Relaxed structures: CdZn2STe2

One point defect at a time was put into CdZn2STe2: S vacancy; Te vacancy (next to 1 Cd and 3 Zn); Te vacancy (next to 2 Cd and 2 Zn). The perfect cell has 36 atoms. Its lattice was held, and the atoms relaxed.

CdZn2STe2 (Cm), relaxed in PBEsol:
{"group": "Cm", "cell": {"a": 14.002, "b": 4.196, "c": 5.955, "beta": 114.56}, "sites": [["Cd", "2a", 0.181, 0.5, 0.2029], ["S", "2a", 0.342, 0.5, 0.6086], ["Te", "2a", 0.1672, 0, 0.886], ["Te", "2a", 0.4895, 0, 0.2473], ["Zn", "2a", 0.3368, 0, 0.8026], ["Zn", "2a", 0.4835, 0.5, 0.5027]]}

A neutral S vacancy in CdZn2STe2 (Cm), 36-atom cell, relaxed in r2SCAN:
35
Lattice="7.1265 6.348 -0.001 -7.1265 6.348 0.001 -5.1845 0 10.8247" pbc="T T T"
Zn 2.018 2.176 0.737
Zn 2.095 6.348 0.723
Zn 2.018 10.52 0.737
Te -0.481 6.348 1.412
Te -0.517 2.104 1.487
Te -0.517 10.592 1.487
Zn -1.233 4.249 2.829
Zn -1.233 8.447 2.829
Te -3.863 4.388 3.038
Te 3.543 6.348 2.977
Te -3.863 8.308 3.038
Zn -7.915 6.348 3.167
Cd 2.463 4.225 4.419
Cd 2.463 8.471 4.419
Cd -5.638 6.348 4.534
S -0.088 4.365 4.902
S -0.088 8.331 4.902
Zn -0.699 6.348 6.079
Zn -0.665 2.695 6.345
Zn -0.665 10.001 6.345
Te -3.286 6.348 6.676
Te -3.134 2.124 6.844
Te -3.134 10.572 6.844
Zn -3.692 4.301 8.264
Zn -10.841 6.348 8.327
Te 0.723 6.348 8.335
Zn -3.692 8.395 8.264
Te -6.375 4.238 8.412
Te -6.375 8.458 8.412
Cd -0.167 4.266 10
Cd -7.396 6.348 9.98
Cd -0.167 8.43 10
S -2.698 4.253 10.38
S -9.887 6.348 10.432
S -2.698 8.443 10.38

A neutral S vacancy in CdZn2STe2 (Cm), 36-atom cell, relaxed in PBEsol:
35
Lattice="7.0584 6.2936 -0.0014 -7.0584 6.2936 0.0014 -5.1355 0 10.7448" pbc="T T T"
Zn 2 2.154 0.737
Zn 2.079 6.294 0.713
Zn 2 10.433 0.737
Te -0.481 6.294 1.396
Te -0.523 2.077 1.483
Te -0.523 10.51 1.483
Zn -1.229 4.213 2.81
Zn -1.229 8.374 2.81
Te -3.842 4.379 3.038
Te 3.515 6.294 2.956
Te -3.842 8.208 3.038
Zn -7.855 6.294 3.162
Cd 2.441 4.186 4.384
Cd 2.441 8.401 4.384
Cd -5.601 6.294 4.554
S -0.079 4.326 4.857
S -0.079 8.262 4.857
Zn -0.692 6.294 6.023
Zn -0.639 2.625 6.264
Zn -0.639 9.962 6.264
Te -3.27 6.294 6.608
Te -3.106 2.102 6.785
Te -3.106 10.485 6.785
Zn -3.647 4.261 8.202
Zn -3.647 8.326 8.202
Zn -10.736 6.294 8.264
Te 0.712 6.294 8.267
Te -6.306 4.202 8.353
Te -6.306 8.385 8.353
Cd -0.164 4.23 9.921
Cd -7.326 6.294 9.901
Cd -0.164 8.357 9.921
S -2.669 4.212 10.31
S -2.669 8.375 10.31
S -9.793 6.294 10.363

A neutral Te vacancy (next to 1 Cd and 3 Zn) in CdZn2STe2 (Cm), 36-atom cell, relaxed in r2SCAN:
35
Lattice="7.1265 6.348 -0.001 -7.1265 6.348 0.001 -5.1845 0 10.8247" pbc="T T T"
Zn -5.091 4.322 0.547
Zn -5.091 8.374 0.547
Zn 1.578 6.348 0.634
Te -0.537 2.121 1.389
Te -0.537 10.575 1.389
Zn -8.384 6.348 2.803
Te 3.144 6.348 2.815
Te -3.839 4.288 2.928
Te -3.839 8.408 2.928
Zn -1.315 3.834 3.142
Zn -1.315 8.862 3.142
Cd 2.376 4.24 4.478
Cd 2.376 8.456 4.478
Cd -4.77 6.348 4.617
S -7.319 6.348 4.92
S -0.135 4.213 5.038
S -0.135 8.483 5.038
Zn -7.728 4.316 6.177
Zn -0.635 6.348 6.159
Zn -7.728 8.38 6.177
Te -3.156 2.091 6.803
Te -3.156 10.605 6.803
Te -3.154 6.348 6.905
Zn -3.811 4.159 8.28
Zn -10.831 6.348 8.33
Zn -3.811 8.537 8.28
Te 0.73 6.348 8.408
Te -6.435 4.339 8.46
Te -6.435 8.357 8.46
Cd -0.292 4.19 9.888
Cd -0.292 8.506 9.888
S -9.727 6.348 10.341
S -2.782 4.164 10.373
S -2.782 8.532 10.373
Cd -6.058 6.348 10.57

A neutral Te vacancy (next to 1 Cd and 3 Zn) in CdZn2STe2 (Cm), 36-atom cell, relaxed in PBEsol:
35
Lattice="7.0584 6.2936 -0.0014 -7.0584 6.2936 0.0014 -5.1355 0 10.7448" pbc="T T T"
Zn -5.04 4.286 0.541
Zn -5.04 8.301 0.541
Zn 1.584 6.294 0.614
Te -0.533 2.098 1.361
Te -0.533 10.489 1.361
Zn -8.304 6.294 2.783
Te 3.118 6.294 2.793
Te -3.812 4.252 2.906
Te -3.812 8.335 2.906
Zn -1.293 3.816 3.105
Zn -1.293 8.772 3.105
Cd 2.359 4.205 4.445
Cd 2.359 8.382 4.445
Cd -4.731 6.294 4.582
S -7.251 6.294 4.886
S -0.126 4.178 5.006
S -0.126 8.409 5.006
Zn -7.653 4.268 6.123
Zn -0.625 6.294 6.11
Zn -7.653 8.319 6.123
Te -3.133 2.078 6.756
Te -3.133 10.51 6.756
Te -3.131 6.294 6.852
Zn -3.791 4.129 8.223
Zn -3.791 8.458 8.223
Zn -10.713 6.294 8.276
Te 0.732 6.294 8.349
Te -6.394 4.33 8.413
Te -6.394 8.257 8.413
Cd -0.29 4.153 9.804
Cd -0.29 8.435 9.804
S -2.759 4.144 10.302
S -9.584 6.294 10.263
S -2.759 8.443 10.302
Cd -6.03 6.294 10.548

A neutral Te vacancy (next to 2 Cd and 2 Zn) in CdZn2STe2 (Cm), 36-atom cell, relaxed in r2SCAN:
35
Lattice="7.1265 6.348 -0.001 -7.1265 6.348 0.001 -5.1845 0 10.8247" pbc="T T T"
Zn 1.665 6.348 0.364
Zn 1.99 2.114 0.799
Zn -5.137 4.234 0.8
Te -0.598 2.135 1.47
Te -0.598 10.561 1.47
Te -0.637 6.348 1.553
Zn -7.756 6.348 2.898
Zn -1.253 4.195 3.009
Zn -1.253 8.501 3.009
Te -3.902 4.006 3.114
Te -3.902 8.69 3.114
Cd 2.462 4.969 4.283
Cd 2.462 7.727 4.283
Cd -4.678 6.348 4.565
S -0.094 4.257 4.999
S -0.094 8.439 4.999
S -7.224 6.348 5.083
Zn -0.6 2.21 6.139
Zn -0.592 6.348 6.083
Zn -0.6 10.486 6.139
Te -3.148 2.095 6.808
Te -3.148 10.601 6.808
Te -3.115 6.348 6.909
Zn -3.761 4.178 8.266
Zn -10.773 6.348 8.313
Zn -3.761 8.518 8.266
Te -6.417 4.226 8.441
Te 0.778 6.348 8.365
Te -6.417 8.47 8.441
Cd -0.247 4.293 9.922
Cd -0.247 8.403 9.922
Cd -7.378 6.348 9.991
S -2.771 4.258 10.431
S -2.771 8.438 10.431
S -9.881 6.348 10.492

A neutral Te vacancy (next to 2 Cd and 2 Zn) in CdZn2STe2 (Cm), 36-atom cell, relaxed in PBEsol:
35
Lattice="7.0584 6.2936 -0.0014 -7.0584 6.2936 0.0014 -5.1355 0 10.7448" pbc="T T T"
Zn 1.657 6.294 0.38
Zn -5.08 4.196 0.791
Zn -5.08 8.391 0.791
Te -0.592 2.126 1.451
Te -0.642 6.294 1.547
Te -0.592 10.462 1.451
Zn -7.688 6.294 2.873
Zn -1.243 4.158 2.99
Zn -1.243 8.429 2.99
Te -3.871 3.964 3.102
Te -3.871 8.623 3.102
Cd 2.432 4.922 4.255
Cd 2.432 7.665 4.255
Cd -4.639 6.294 4.526
S -0.08 4.219 4.963
S -0.08 8.368 4.963
S -7.156 6.294 5.053
Zn -0.585 6.294 6.033
Zn -0.596 2.185 6.088
Zn -0.596 10.402 6.088
Te -3.131 2.076 6.743
Te -3.131 10.511 6.743
Te -3.089 6.294 6.852
Zn -3.726 4.143 8.209
Zn -3.726 8.444 8.209
Zn -10.664 6.294 8.254
Te 0.774 6.294 8.299
Te -6.361 4.192 8.379
Te -6.361 8.396 8.379
Cd -0.243 4.258 9.848
Cd -0.243 8.329 9.848
Cd -7.303 6.294 9.922
S -2.738 4.215 10.355
S -9.781 6.294 10.417
S -2.738 8.372 10.355
